Relaxed structures: RhPt2

In RhPt2, one Rh atom in 9 was replaced by Ni or Pd. All runs used one cell of 27 atoms, in which the atoms and the lattice relaxed.

RhPt2 (I4/mmm), relaxed in PBEsol:
{"group": "I4/mmm", "cell": {"a": 2.735, "c": 11.651}, "sites": [["Pt", "4e", 0, 0, 0.3366], ["Rh", "2a", 0, 0, 0]]}

RhPt2 (I4/mmm), relaxed in HSE06:
{"group": "I4/mmm", "cell": {"a": 2.741, "c": 11.661}, "sites": [["Pt", "4e", 0, 0, 0.3377], ["Rh", "2a", 0, 0, 0]]}

RhPt2 (I4/mmm), relaxed in HSE12:
{"group": "I4/mmm", "cell": {"a": 2.74, "c": 11.649}, "sites": [["Pt", "4e", 0, 0, 0.3385], ["Rh", "2a", 0, 0, 0]]}

Ni substituting for Rh in RhPt2 (I4/mmm), 1 in 9, spin-polarized, relaxed in PBEsol:
{"group": "I4/mmm", "cell": {"a": 8.189, "c": 11.622}, "sites": [["Ni", "2a", 0, 0, 0], ["Pt", "4e", 0, 0, 0.3358], ["Pt", "16m", 0.1653, 0.1653, 0.1612], ["Pt", "16n", 0, 0.3329, 0.336], ["Rh", "8h", 0.1669, 0.1669, 0.5], ["Rh", "8i", 0, 0.3323, 0]]}

Pd substituting for Rh in RhPt2 (I4/mmm), 1 in 9, relaxed in PBEsol:
{"group": "I4/mmm", "cell": {"a": 8.21, "c": 11.663}, "sites": [["Pd", "2a", 0, 0, 0], ["Pt", "4e", 0, 0, 0.3365], ["Pt", "16m", 0.1671, 0.1671, 0.1639], ["Pt", "16n", 0, 0.3332, 0.3364], ["Rh", "8h", 0.1671, 0.1671, 0.5], ["Rh", "8i", 0, 0.335, 0]]}

Pd substituting for Rh in RhPt2 (I4/mmm), 1 in 9, relaxed in HSE06:
{"group": "I4/mmm", "cell": {"a": 8.222, "c": 11.697}, "sites": [["Pd", "2a", 0, 0, 0], ["Pt", "4e", 0, 0, 0.3378], ["Pt", "16m", 0.1673, 0.1673, 0.1631], ["Pt", "16n", 0, 0.3332, 0.3375], ["Rh", "8h", 0.1672, 0.1672, 0.5], ["Rh", "8i", 0, 0.3339, 0]]}

Pd substituting for Rh in RhPt2 (I4/mmm), 1 in 9, relaxed in HSE12:
{"group": "I4/mmm", "cell": {"a": 8.222, "c": 11.669}, "sites": [["Pd", "2a", 0, 0, 0], ["Pt", "4e", 0, 0, 0.338], ["Pt", "16m", 0.1674, 0.1674, 0.1624], ["Pt", "16n", 0, 0.3333, 0.3383], ["Rh", "8h", 0.1664, 0.1664, 0.5], ["Rh", "8i", 0, 0.3334, 0]]}
